Relaxed structures: LaVO3

The outermost plane of O on both faces of a (100) film of LaVO3 was replaced by S or Se. The film has 30 atoms in its cell. They relaxed, at the in-plane lattice that an earlier step gave it.

A (100) film of LaVO3, about 8 Å thick, spin-polarized, not the ground state, relaxed in PBEsol:
30
Lattice="7.7711 0 0 0 5.4893 0 0 0 20.8901" pbc="T T F"
O 3.953 3.654 6.766
O 7.704 3.654 6.766
O 5.828 0.201 7.458
La 1.943 2.773 7.613
O 1.943 5.279 7.717
V 3.967 5.286 7.702
V 7.69 5.286 7.702
La 5.828 2.7 7.826
O 0.15 1.531 8.844
O 3.736 1.531 8.844
O 4.224 4.34 9.339
O 7.432 4.34 9.339
La 1.943 0.044 10.191
O 1.943 3.104 10.273
V 0 2.745 10.445
V 3.886 2.745 10.445
O 5.828 2.385 10.617
La 5.828 5.446 10.699
O 0.339 1.149 11.551
O 3.547 1.149 11.551
O 4.035 3.958 12.046
O 7.621 3.958 12.046
La 1.943 2.79 13.064
V 0.081 0.204 13.188
V 3.804 0.204 13.188
O 5.828 0.21 13.173
La 5.828 2.717 13.277
O 1.943 5.289 13.432
O 0.067 1.836 14.124
O 3.818 1.836 14.124

A (100) film of LaVO3, about 8 Å thick, spin-polarized, not the ground state, relaxed in r2SCAN:
30
Lattice="7.7711 0 0 0 5.4893 0 0 0 20.8901" pbc="T T F"
O 3.941 3.725 6.703
O 7.716 3.725 6.703
O 5.828 0.356 7.315
La 1.943 2.816 7.613
V 3.982 5.341 7.613
V 7.675 5.341 7.613
O 1.943 5.322 7.734
La 5.828 2.746 7.833
O 0.099 1.543 8.832
O 3.786 1.543 8.832
O 4.261 4.336 9.289
O 7.395 4.336 9.289
La 1.943 0.052 10.194
O 1.943 3.121 10.184
V 0 2.745 10.445
V 3.886 2.745 10.445
O 5.828 2.369 10.706
La 5.828 5.437 10.696
O 0.376 1.153 11.601
O 3.51 1.153 11.601
O 3.985 3.946 12.058
O 7.672 3.946 12.058
La 1.943 2.743 13.057
O 5.828 0.167 13.156
V 0.096 0.149 13.278
V 3.789 0.149 13.278
La 5.828 2.674 13.277
O 1.943 5.133 13.575
O 0.055 1.765 14.187
O 3.83 1.765 14.187

A (100) film of LaVO3, about 8 Å thick, with S for the outermost O, spin-polarized, relaxed in PBEsol:
30
Lattice="7.7711 0 0 0 5.4893 0 0 0 20.3679" pbc="T T F"
S 3.991 3.722 5.803
S 7.665 3.722 5.803
O 5.828 0.267 7.379
La 1.943 2.786 7.427
V 3.947 5.345 7.434
V 7.709 5.345 7.434
La 5.828 2.672 7.633
O 1.943 5.281 7.562
O 0.166 1.537 8.606
O 3.72 1.537 8.606
O 4.186 4.295 9.011
O 7.471 4.295 9.011
La 1.943 0.048 10.01
O 1.943 3.099 10.064
V 0 2.745 10.184
V 3.886 2.745 10.184
O 5.828 2.39 10.304
La 5.828 5.441 10.358
O 0.3 1.194 11.357
O 3.585 1.194 11.357
O 4.051 3.952 11.762
O 7.606 3.952 11.762
La 1.943 2.817 12.735
O 5.828 0.209 12.806
V 0.062 0.144 12.934
V 3.824 0.144 12.934
La 5.828 2.703 12.941
O 1.943 5.222 12.989
S 0.106 1.767 14.565
S 3.78 1.767 14.565

A (100) film of LaVO3, about 8 Å thick, with S for the outermost O, spin-polarized, relaxed in r2SCAN:
30
Lattice="7.7711 0 0 0 5.4893 0 0 0 20.3679" pbc="T T F"
S 3.976 3.751 5.724
S 7.681 3.751 5.724
O 5.828 0.371 7.281
V 3.953 5.402 7.333
V 7.703 5.402 7.333
La 1.943 2.838 7.451
La 5.828 2.732 7.627
O 1.943 5.261 7.6
O 0.153 1.526 8.611
O 3.733 1.526 8.611
O 4.197 4.284 8.952
O 7.459 4.284 8.952
La 1.943 0.058 10.019
O 1.943 3.117 10.039
V 0 2.745 10.184
V 3.886 2.745 10.184
O 5.828 2.373 10.328
La 5.828 5.431 10.349
O 0.312 1.205 11.416
O 3.574 1.205 11.416
O 4.038 3.963 11.757
O 7.618 3.963 11.757
La 1.943 2.757 12.741
O 5.828 0.228 12.768
La 5.828 2.652 12.917
V 0.068 0.087 13.035
V 3.818 0.087 13.035
O 1.943 5.118 13.087
S 0.09 1.739 14.644
S 3.795 1.739 14.644

A (100) film of LaVO3, about 8 Å thick, with Se for the outermost O, spin-polarized, relaxed in PBEsol:
30
Lattice="7.7711 0 0 0 5.4893 0 0 0 20.3679" pbc="T T F"
Se 3.992 3.752 5.615
Se 7.665 3.752 5.615
O 5.828 0.297 7.39
V 3.948 5.372 7.418
V 7.708 5.372 7.418
La 1.943 2.799 7.467
O 1.943 5.279 7.595
La 5.828 2.685 7.654
O 0.159 1.54 8.604
O 3.726 1.54 8.604
O 4.188 4.29 8.99
O 7.469 4.29 8.99
La 1.943 0.047 10.024
O 1.943 3.098 10.063
V 0 2.745 10.184
V 3.886 2.745 10.184
O 5.828 2.391 10.304
La 5.828 5.442 10.344
O 0.302 1.199 11.378
O 3.583 1.199 11.378
O 4.045 3.949 11.764
O 7.612 3.949 11.764
La 1.943 2.804 12.714
O 5.828 0.211 12.773
La 5.828 2.69 12.901
V 0.063 0.117 12.95
V 3.823 0.117 12.95
O 1.943 5.193 12.978
Se 0.106 1.738 14.753
Se 3.78 1.738 14.753

A (100) film of LaVO3, about 8 Å thick, with Se for the outermost O, spin-polarized, relaxed in r2SCAN:
30
Lattice="7.7711 0 0 0 5.4893 0 0 0 20.3679" pbc="T T F"
Se 3.975 3.737 5.543
Se 7.682 3.737 5.543
O 5.828 0.367 7.291
V 3.949 5.411 7.323
V 7.708 5.411 7.323
La 1.943 2.836 7.476
La 5.828 2.724 7.637
O 1.943 5.254 7.608
O 0.157 1.519 8.62
O 3.728 1.519 8.62
O 4.192 4.271 8.936
O 7.464 4.271 8.936
La 1.943 0.061 10.027
O 1.943 3.12 10.052
V 0 2.745 10.184
V 3.886 2.745 10.184
O 5.828 2.37 10.316
La 5.828 5.428 10.341
O 0.307 1.218 11.432
O 3.579 1.218 11.432
O 4.043 3.97 11.748
O 7.614 3.97 11.748
La 1.943 2.766 12.731
O 5.828 0.235 12.76
La 5.828 2.653 12.892
V 0.063 0.078 13.044
V 3.822 0.078 13.044
O 1.943 5.122 13.077
Se 0.089 1.752 14.825
Se 3.796 1.752 14.825
